Computed properties of TiSnNbTe6 (Cm)

This crystal was built from TiSnPtSe6 (Cm; itself made from PtSe2 by substitution) by replacing Pt by Nb, then replacing Se by Te.

How was it computed?
VASP relaxed the cell in PBE+D3(BJ), with PBE PAW potentials (Ti_sv, Nb_sv, Sn_d, Te), a 450 eV cutoff, Gaussian smearing of 0.1 eV. That geometry also served for r2SCAN (our DFT code).

Computing times, on virtual CPUs of a shared Intel Xeon (Granite Rapids) server
Method | k-points | One run
PBE+D3(BJ) (VASP) | 8×5×8 | not given
r2SCAN (our DFT code) | 8×5×8 | 5.3 min on 1 CPU
One run is the wall time to compute the 9-atom cell from scratch, at fixed geometry with those k-points, plus any analysis of its bands, orbitals and charges, which differs between methods.

The density of states is a broadened average over interpolated bands, and can be 20% or more from the value at the Fermi level itself.

What does the calculation predict?
Property | Method and value
Formation energy (eV/atom) | PBE+D3(BJ) gives −0.402
Volume per atom (Å³) | PBE+D3(BJ) gives 27.35
Density of states at E_F (states/eV per atom) | PBE+D3(BJ) gives 0.43, r2SCAN gives 0.35

It has no band gap in PBE+D3(BJ), and the states at the Fermi level are mainly Te p, Nb d and Ti d. With 10×6×10 k-points in place of 8×5×8, PBE+D3(BJ) gives a density of states at E_F of 0.47 states/eV per atom.

Where are the atoms?
data_TiSnNbTe6
_symmetry_space_group_name_H-M 'Cm'
_symmetry_Int_Tables_number 8
_cell_length_a 20.883
_cell_length_b 3.748
_cell_length_c 6.296
_cell_angle_alpha 90
_cell_angle_beta 92.73
_cell_angle_gamma 90
loop_
_atom_site_label
_atom_site_fract_x
_atom_site_fract_y
_atom_site_fract_z
Ti1 0.9892 0 0.0059
Te1 0.8887 0 0.7022
Te2 0.4472 0 0.2871
Te3 0.2348 0 0.7283
Te4 0.7891 0 0.2564
Te5 0.5433 0 0.7448
Te6 0.0965 0 0.28
Sn1 0.6644 0 0.0062
Nb1 0.3468 0 0.989